Relaxed structures: HfTa2NbC3

In HfTa2NbC3, every Nb atom was replaced by Al or Cr. Each began in the structure of HfTa2NbC3, and the atoms and the lattice relaxed within its symmetry.

HfTa2AlC3 (R3m), relaxed in PBEsol (VASP):
{"group": "R3m", "cell": {"a": 3.132, "c": 30.286}, "sites": [["Al", "3a", 0, 0, 0.3709], ["C", "3a", 0, 0, 0.0051], ["C", "3a", 0, 0, 0.4984], ["C", "3a", 0, 0, 0.9167], ["Hf", "3a", 0, 0, 0.7898], ["Ta", "3a", 0, 0, 0.2078], ["Ta", "3a", 0, 0, 0.6263]]}

HfTa2CrC3 (R3m), relaxed in r2SCAN (VASP) (doubtful: a missing or small moment may come from starting with too little spin, or none):
{"group": "R3m", "cell": {"a": 3.124, "c": 29.603}, "sites": [["C", "3a", 0, 0, 0.0101], ["C", "3a", 0, 0, 0.4968], ["C", "3a", 0, 0, 0.9173], ["Cr", "3a", 0, 0, 0.3704], ["Hf", "3a", 0, 0, 0.7854], ["Ta", "3a", 0, 0, 0.2065], ["Ta", "3a", 0, 0, 0.6285]]}

HfTa2CrC3 (R3m), relaxed in PBEsol (VASP):
{"group": "R3m", "cell": {"a": 3.112, "c": 29.33}, "sites": [["C", "3a", 0, 0, 0.0824], ["C", "3a", 0, 0, 0.5034], ["C", "3a", 0, 0, 0.9898], ["Cr", "3a", 0, 0, 0.6299], ["Hf", "3a", 0, 0, 0.2147], ["Ta", "3a", 0, 0, 0.3715], ["Ta", "3a", 0, 0, 0.7932]]}

HfTa2CrC3 (R3m), held on the lattice of HfTa2NbC3, spin-polarized, relaxed in r2SCAN (VASP):
{"group": "R3m", "cell": {"a": 3.156, "c": 31.07}, "sites": [["C", "3a", 0, 0, 0.083], ["C", "3a", 0, 0, 0.5007], ["C", "3a", 0, 0, 0.9938], ["Cr", "3a", 0, 0, 0.6316], ["Hf", "3a", 0, 0, 0.2097], ["Ta", "3a", 0, 0, 0.3734], ["Ta", "3a", 0, 0, 0.7928]]}

HfTa2CrC3 (R3m), held on the lattice of HfTa2NbC3, spin-polarized, relaxed in PBEsol (VASP):
{"group": "R3m", "cell": {"a": 3.136, "c": 30.87}, "sites": [["C", "3a", 0, 0, 0.0826], ["C", "3a", 0, 0, 0.5014], ["C", "3a", 0, 0, 0.9921], ["Cr", "3a", 0, 0, 0.6319], ["Hf", "3a", 0, 0, 0.2112], ["Ta", "3a", 0, 0, 0.3727], ["Ta", "3a", 0, 0, 0.793]]}
